Relaxed structures: RhPt

One point defect at a time was put into RhPt: Pt-on-Rh antisite; Pt vacancy; B interstitial. The perfect cell has 32 atoms. Its lattice was held, and the atoms relaxed.

RhPt (P4/mmm), relaxed in PBE:
{"group": "P4/mmm", "cell": {"a": 2.762, "c": 3.888}, "sites": [["Pt", "1d", 0.5, 0.5, 0.5], ["Rh", "1a", 0, 0, 0]]}

A neutral Pt-on-Rh antisite in RhPt (P4/mmm), 32-atom cell, relaxed in PBE:
{"group": "I4/mmm", "cell": {"a": 7.812, "c": 15.551}, "sites": [["Pt", "2a", 0, 0, 0], ["Pt", "16n", 0, 0.2497, 0.3747], ["Pt", "16n", 0, 0.2514, 0.1256], ["Rh", "2b", 0, 0, 0.5], ["Rh", "4c", 0, 0.5, 0], ["Rh", "4d", 0, 0.5, 0.25], ["Rh", "4e", 0, 0, 0.2497], ["Rh", "8f", 0.25, 0.25, 0.25], ["Rh", "8h", 0.2481, 0.2481, 0.5]]}

A neutral Pt vacancy in RhPt (P4/mmm), 32-atom cell, relaxed in PBE:
{"group": "I4/mmm", "cell": {"a": 7.812, "c": 15.551}, "sites": [["Pt", "2a", 0, 0, 0], ["Pt", "4c", 0, 0.5, 0], ["Pt", "4d", 0, 0.5, 0.25], ["Pt", "4e", 0, 0, 0.25], ["Pt", "8f", 0.25, 0.25, 0.25], ["Pt", "8h", 0.2433, 0.2433, 0.5], ["Rh", "16n", 0, 0.2449, 0.3774], ["Rh", "16n", 0, 0.2509, 0.124]]}

A neutral B interstitial in RhPt (P4/mmm), 32-atom cell, relaxed in PBE:
{"group": "I4/mmm", "cell": {"a": 7.812, "c": 15.551}, "sites": [["B", "2a", 0, 0, 0], ["Pt", "4e", 0, 0, 0.1327], ["Pt", "4e", 0, 0, 0.3741], ["Pt", "8g", 0, 0.5, 0.1269], ["Pt", "16m", 0.2483, 0.2483, 0.3744], ["Rh", "8i", 0, 0.2636, 0], ["Rh", "8j", 0, 0.2469, 0.5], ["Rh", "16n", 0, 0.2516, 0.2504]]}
